CsLiI2 (Immm)

The starting structure is a calculated one from the Alexandria database (agm003612991).

Structure relaxed by r2SCAN in our DFT code. Also run on that structure: the hybrid DD-RSH-CAM (VASP). Relaxed separately: PBEsol (our DFT code) and the machine-learned potential PET-OMat-S.

Computing times, on virtual CPUs of a shared AMD EPYC server
Method | k-points | One run
r2SCAN (our DFT code) | 5×5×5 | 70 s on 1 CPU
PBEsol (our DFT code) | 5×5×5 | 49 s on 1 CPU
r2SCAN+D3(BJ)-ATM (our DFT code) | 5×5×5 | 55 s on 2 CPUs
HSE06 (Quantum ESPRESSO) | 3×3×3 | not given
DD-RSH-CAM (VASP) | 3×3×3 | not given
PET-OMat-S | n/a | under 1 s on 1 CPU
One run is the wall time to compute the 8-atom cell from scratch, at fixed geometry with those k-points, plus any analysis of its bands, orbitals and charges, which differs between methods. One run of DD-RSH-CAM (VASP) leaves out the run for its permittivity.

Spin-orbit coupling is left out of the properties listed below, though the crystal holds I. The formation energy's elemental references include the I2 molecule. DD-RSH-CAM is a range-separated dielectric-dependent hybrid on PBE, with full exact exchange at short range and a share 1/ε∞ at long range. Its range is here the published mean, and isn't fitted. By the cell's electronic permittivity in r2SCAN, 1/ε∞ is 34.1%.

The crystal is orthorhombic (Immm). Its primitive cell in extended XYZ format, in Å:
8
Lattice="-4.7479 0 0 0 8.3319 0 2.3739 -4.166 -8.7214" pbc="T T T"
Li -2.374 4.166 -6.993
Li 0 0 -1.728
I 0 2.136 0
I 0 6.196 0
I 0 4.166 -5.451
I -2.374 0 -3.27
Cs -2.374 4.166 -2.385
Cs 0 0 -6.337

Cs has 6 I at 3.88 to 3.93 Å; Li has 4 I at 2.75 to 2.83 Å.

Property | r2SCAN | PBEsol | PET-OMat-S | DD-RSH-CAM
Band gap (eV) | 4.39 | 3.71 | n/a | 6.28
Formation energy (eV/atom) | −1.711 | −1.545 | −1.503 | n/a
Volume per atom (Å³) | 43.13 | 40.88 | 44.29 | n/a
Mean static permittivity | 6.4 | 7.2 | n/a | n/a
Bulk modulus (GPa) | n/a | 13 | 10 | n/a
Harmonic-mean electron mass (m_e) | 0.372 | 0.338 | n/a | n/a
Long-wavelength refractive index | 1.71 | 1.80 | n/a | n/a

In r2SCAN the gap is direct; the valence edge is mainly I p; the conduction edge is mainly Cs s and I s. AK13 in the program VASP disagrees on the harmonic-mean electron mass, giving 0.830 m_e.

At 0 K, r2SCAN finds no imaginary vibration at the zone centre.